Relaxed structures: ScTiH4

One point defect at a time was put into ScTiH4: Ti vacancy; Sc-on-Ti antisite. The perfect cell has 24 atoms. Its lattice was held, and the atoms relaxed.

A neutral Ti vacancy in ScTiH4 (R-3m), 24-atom cell, relaxed in PBEsol (GPAW):
{"group": "R-3m", "cell": {"a": 6.422, "c": 15.705}, "sites": [["H", "6c", 0, 0, 0.1244], ["H", "6c", 0, 0, 0.3715], ["H", "18h", 0.0041, 0.502, 0.1195], ["H", "18h", 0.0117, 0.5059, 0.3695], ["Sc", "3b", 0, 0, 0.5], ["Sc", "9d", 0, 0.5, 0.5], ["Ti", "9e", 0, 0.5, 0]]}

A neutral Sc-on-Ti antisite in ScTiH4 (R-3m), 24-atom cell, relaxed in PBEsol (GPAW):
{"group": "R-3m", "cell": {"a": 6.422, "c": 15.705}, "sites": [["H", "6c", 0, 0, 0.125], ["H", "6c", 0, 0, 0.3702], ["H", "18h", 0.0005, 0.5002, 0.1198], ["H", "18h", 0.0134, 0.5067, 0.3714], ["Sc", "3a", 0, 0, 0], ["Sc", "3b", 0, 0, 0.5], ["Sc", "9d", 0, 0.5, 0.5], ["Ti", "9e", 0, 0.5, 0]]}
